Relaxed structures: Pd2SeS3

In Pd2SeS3, a fraction x of the S atoms was replaced by Te. Every composition used one cell of 12 atoms with 6 of these sites, and the atoms and the lattice relaxed.

Pd2SeS3 (P21), relaxed in rVV10:
{"group": "P2_1", "cell": {"a": 5.768, "b": 5.681, "c": 7.483, "beta": 90.63}, "sites": [["Pd", "2a", 0.2418, 0.4892, 0.9991], ["Pd", "2a", 0.2497, 0.0063, 0.5004], ["S", "2a", 0.137, 0.1022, 0.0909], ["S", "2a", 0.1391, 0.6124, 0.4195], ["S", "2a", 0.3609, 0.4009, 0.5788], ["Se", "2a", 0.3607, 0.889, 0.9003]]}
